Computed properties of Lu4HfZrN6 (C2/m)

Lu4HfZrN6 was modelled from Y2HfN3 (P-3m1) by replacing Y by Lu, then replacing 50% of the Hf by Zr in an ordered pattern.

Method
r2SCAN: meta-GGA DFT, gave the structure
HSE06: hybrid DFT, relaxed for itself
PBEsol: plane-wave DFT, relaxed for itself
SevenNet-l3i5: machine-learned potential, relaxed for itself

Computing times, on virtual CPUs of a shared AMD EPYC server
Method | k-points | One run
r2SCAN | 10×10×10 | 3.3 min on 2 CPUs
PBEsol | 10×10×10 | 2.5 min on 2 CPUs
r2SCAN+SOC | 10×10×10 | 2 min on 8 CPUs
HSE06 | 10×10×10 | 2.3 min on 16 CPUs
HSE12 | 10×10×10 | 2.4 min on 16 CPUs
SevenNet-l3i5 | n/a | under 1 s on 1 CPU
One run is the wall time to compute the 12-atom cell from scratch, at fixed geometry with those k-points, plus any analysis of its bands, orbitals and charges, which differs between methods.

HSE06 tends to make a metal's bands too wide and its moments too large, so a GGA is often nearer to measurement. The density of states is a broadened average over interpolated bands, and can be 20% or more from the value at the Fermi level itself.

Properties
Property | r2SCAN | HSE06 | PBEsol | SevenNet-l3i5
Formation energy (eV/atom) | −2.058 | −1.890 | −1.964 | −1.872
Volume per atom (Å³) | 12.67 | 12.72 | 12.41 | 12.79
Bulk modulus (GPa) | n/a | n/a | 217 | 215
Density of states within 0.4 eV of E_F (states/eV per atom) | 0.17 | 0.15 | 0.17 | n/a
Shear modulus (GPa) | n/a | n/a | 169 | 123
Debye temperature from elasticity (K) | n/a | n/a | 537 | 465

It has no band gap in r2SCAN, and the states at the Fermi level are mainly Lu d, Zr d and N p. It has none in HSE06 or HSE12 either.

Stability
At 0 K, r2SCAN finds no imaginary vibration at the zone centre.

Structure
{"space_group": "C2/m (No. 12)", "abc_angstrom": [17.177, 3.29, 5.702], "angles": [90, 109.37, 90], "sites": [["N", "4i", 0.2496, 0, 0.2484], ["N", "4i", 0.5791, 0, 0.2496], ["N", "4i", 0.078, 0, 0.7409], ["Lu", "4i", 0.1661, 0, 0.4991], ["Lu", "4i", 0.3338, 0, 0], ["Zr", "2a", 0, 0, 0], ["Hf", "2d", 0, 0.5, 0.5]]}